Relaxed structures: InAlPAs

In InAlPAs, a fraction x of the P atoms was replaced by Sb. Every composition used one cell of 12 atoms with 3 of these sites, and the atoms and the lattice relaxed.

In3Al3SbP2As3 (P31m), relaxed in PBE:
{"group": "P31m", "cell": {"a": 7.263, "c": 6.916}, "sites": [["Al", "3c", 0, 0.6392, 0.9995], ["As", "3c", 0, 0.6574, 0.3582], ["In", "1a", 0, 0, 0.4779], ["In", "2b", "1/3", "2/3", 0.5156], ["P", "2b", "1/3", "2/3", 0.8917], ["Sb", "1a", 0, 0, 0.8874]]}

In3Al3Sb2PAs3 (P31m), relaxed in PBE:
{"group": "P31m", "cell": {"a": 7.419, "c": 7.041}, "sites": [["Al", "3c", 0, 0.3064, 0.9932], ["As", "3c", 0, 0.3243, 0.6401], ["In", "1a", 0, 0, 0.481], ["In", "2b", "1/3", "2/3", 0.5166], ["P", "1a", 0, 0, 0.1086], ["Sb", "2b", "1/3", "2/3", 0.1122]]}

InAlSbAs (P3m1), relaxed in PBE:
{"group": "P3m1", "cell": {"a": 4.378, "c": 7.182}, "sites": [["Al", "1c", "2/3", "1/3", 0.9854], ["As", "1c", "2/3", "1/3", 0.6386], ["In", "1a", 0, 0, 0.5121], ["Sb", "1a", 0, 0, 0.1129]]}
